Computed properties of FeSeS (P2/m)

FeSeS was built from FeSe2 (Pnnm) by making a 1 + 1 superlattice of Se and S (001) planes.

Method
We optimised the atoms and lattice with plane-wave PBEsol in VASP, keeping the symmetry. For comparison we relaxed it with the machine-learned potential PET-OMat-S.

Computing times, on virtual CPUs of a shared server
Method | k-points | One run
PBEsol (VASP) | 7×5×4 | not given
rSCAN (GPAW) | 7×5×4 | 3.3 min on 2 CPUs
HSE06 (VASP) | 4×3×3 | not given
G0W0@PBE (VASP) | 3×3×2 | not given
PET-OMat-S | n/a | under 1 s on 1 CPU
One run is the wall time to compute the 6-atom cell from scratch, at fixed geometry with those k-points, plus any analysis of its bands, orbitals and charges, which differs between methods.

The properties listed below are for a state with no moment on Fe. The formation energy's elemental references include the S8 molecule. For the thermal conductivity, force constants were fitted to randomly displaced supercells, with k-meshes of their own, for the phonons' Boltzmann equation with three-phonon, four-phonon and isotope scattering. The crystal is perfect, ordered and at its 0 K volume, and conduction by electrons is left out. With PBEsol, half of 51 measured crystals came within a fifth and nine in ten within a factor of 1.7, not counting the softest and most anharmonic, for which no value is given. A random alloy can conduct several times less than an ordered one. A learned potential lacks long-range dipole forces, and is typically 10 to 25% from DFT.

Structure
data_FeSeS
_symmetry_space_group_name_H-M 'P2/m'
_symmetry_Int_Tables_number 10
_cell_length_a 4.58
_cell_length_b 3.452
_cell_length_c 5.53
_cell_angle_alpha 90
_cell_angle_beta 92.54
_cell_angle_gamma 90
loop_
_atom_site_label
_atom_site_fract_x
_atom_site_fract_y
_atom_site_fract_z
Fe1 0 0 0
Fe2 0.5 0.5 0.5
S1 0.2169 0 0.3692
Se1 0.7183 0.5 0.135

Properties
Method | Band gap (eV) | Formation energy (eV/atom) | Volume per atom (Å³) | Mean lattice thermal conductivity at 300 K (W/(m K))
PBEsol | 0.40 | −0.541 | 14.55 | 26.9
PET-OMat-S | n/a | −0.396 | 15.20 | 20.5

In PBEsol the gap is indirect; the valence edge is mainly Fe d and Se p; the conduction edge is mainly Fe d. The hybrid HSE06 in the program VASP disagrees on the band gap, giving 1.36 eV. rSCAN in the program GPAW disagrees on the band gap, giving 0.80 eV.

Stability
At 0 K, PBEsol finds no imaginary vibration at the zone centre.